Relaxed structures: Cu2GeSeTe2

In Cu2GeSeTe2, every Ge atom was replaced by Ti, Sn or Pb. Each began in the structure of Cu2GeSeTe2, and the atoms and the lattice relaxed within its symmetry.

Cu2GeSeTe2 (Cmc21), relaxed in PBEsol (VASP):
{"group": "Cmc2_1", "cell": {"a": 12.366, "b": 7.031, "c": 6.766}, "sites": [["Cu", "8b", 0.1584, 0.176, 0.9997], ["Ge", "4a", 0, 0.3405, 0.5031], ["Se", "4a", 0, 0.3266, 0.8801], ["Te", "8b", 0.1704, 0.1641, 0.3736]]}

Cu2TiSeTe2 (Cmc21), relaxed in PBEsol (VASP):
{"group": "Cmc2_1", "cell": {"a": 12.661, "b": 6.29, "c": 6.146}, "sites": [["Cu", "8b", 0.1513, 0.1005, 0.9995], ["Se", "4a", 0, 0.1892, 0.7979], ["Te", "8b", 0.1573, 0.3012, 0.3722], ["Ti", "4a", 0, 0.4503, 0.0885]]}

Cu2PbSeTe2 (Cmc21), relaxed in PBEsol (VASP):
{"group": "Cmc2_1", "cell": {"a": 12.802, "b": 7.227, "c": 7.087}, "sites": [["Cu", "8b", 0.1634, 0.1698, 0.0006], ["Pb", "4a", 0, 0.3291, 0.5115], ["Se", "4a", 0, 0.2916, 0.9107], ["Te", "8b", 0.1884, 0.1469, 0.3532]]}

Cu2SnSeTe2 (Cmc21), held on the lattice of Cu2GeSeTe2, relaxed in r2SCAN (VASP):
{"group": "Cmc2_1", "cell": {"a": 12.444, "b": 7.09, "c": 6.808}, "sites": [["Cu", "8b", 0.1607, 0.175, 0.0002], ["Se", "4a", 0, 0.3154, 0.8927], ["Sn", "4a", 0, 0.3315, 0.505], ["Te", "8b", 0.1779, 0.1543, 0.3659]]}

Cu2SnSeTe2 (Cmc21), held on the lattice of Cu2GeSeTe2, relaxed in PBEsol (VASP):
{"group": "Cmc2_1", "cell": {"a": 12.366, "b": 7.031, "c": 6.766}, "sites": [["Cu", "8b", 0.1608, 0.177, 0.0007], ["Se", "4a", 0, 0.3131, 0.8946], ["Sn", "4a", 0, 0.3301, 0.5045], ["Te", "8b", 0.1795, 0.1511, 0.3647]]}
